Relaxed structures: CdZnSSe

In CdZnSSe, one Zn atom in 9 (site 3 of 3) was replaced by Al or Cu. All runs used one cell of 36 atoms, in which the atoms and the lattice relaxed.

CdZnSSe (P3m1), relaxed in PBEsol (VASP):
{"group": "P3m1", "cell": {"a": 4.018, "c": 20.201}, "sites": [["Cd", "1b", "1/3", "2/3", 0.8274], ["Cd", "1c", "2/3", "1/3", 0.0123], ["Cd", "1c", "2/3", "1/3", 0.6423], ["S", "1b", "1/3", "2/3", 0.3696], ["S", "1c", "2/3", "1/3", 0.2211], ["S", "1c", "2/3", "1/3", 0.518], ["Se", "1b", "1/3", "2/3", 0.0679], ["Se", "1b", "1/3", "2/3", 0.6985], ["Se", "1c", "2/3", "1/3", 0.8833], ["Zn", "1b", "1/3", "2/3", 0.1886], ["Zn", "1b", "1/3", "2/3", 0.4847], ["Zn", "1c", "2/3", "1/3", 0.3363]]}

Al substituting for Zn (site 3 of 3) in CdZnSSe (P3m1), 1 in 9, relaxed in PBEsol (VASP):
{"group": "P31m", "cell": {"a": 6.981, "c": 20.247}, "sites": [["Al", "1a", 0, 0, 0.8101], ["Cd", "1a", 0, 0, 0.1756], ["Cd", "2b", "1/3", "2/3", 0.1724], ["Cd", "3c", 0, 0.6642, 0.3581], ["Cd", "3c", 0, 0.665, 0.9889], ["S", "1a", 0, 0, 0.6297], ["S", "2b", "1/3", "2/3", 0.6319], ["S", "3c", 0, 0.6657, 0.4832], ["S", "3c", 0, 0.6761, 0.7783], ["Se", "1a", 0, 0, 0.3041], ["Se", "1a", 0, 0, 0.9288], ["Se", "2b", "1/3", "2/3", 0.3016], ["Se", "2b", "1/3", "2/3", 0.9318], ["Se", "3c", 0, 0.6695, 0.1168], ["Zn", "1a", 0, 0, 0.5133], ["Zn", "2b", "1/3", "2/3", 0.5151], ["Zn", "2b", "1/3", "2/3", 0.8123], ["Zn", "3c", 0, 0.6687, 0.6608]]}

Cu substituting for Zn (site 3 of 3) in CdZnSSe (P3m1), 1 in 9, relaxed in PBEsol (VASP):
{"group": "P31m", "cell": {"a": 6.909, "c": 20.287}, "sites": [["Cd", "1a", 0, 0, 0.1743], ["Cd", "2b", "1/3", "2/3", 0.1732], ["Cd", "3c", 0, 0.6659, 0.3591], ["Cd", "3c", 0, 0.674, 0.9874], ["Cu", "1a", 0, 0, 0.8064], ["S", "1a", 0, 0, 0.6308], ["S", "2b", "1/3", "2/3", 0.6308], ["S", "3c", 0, 0.6666, 0.4821], ["S", "3c", 0, 0.671, 0.78], ["Se", "1a", 0, 0, 0.3018], ["Se", "1a", 0, 0, 0.9257], ["Se", "2b", "1/3", "2/3", 0.301], ["Se", "2b", "1/3", "2/3", 0.9314], ["Se", "3c", 0, 0.6676, 0.1158], ["Zn", "1a", 0, 0, 0.517], ["Zn", "2b", "1/3", "2/3", 0.5168], ["Zn", "2b", "1/3", "2/3", 0.8084], ["Zn", "3c", 0, 0.6666, 0.6659]]}
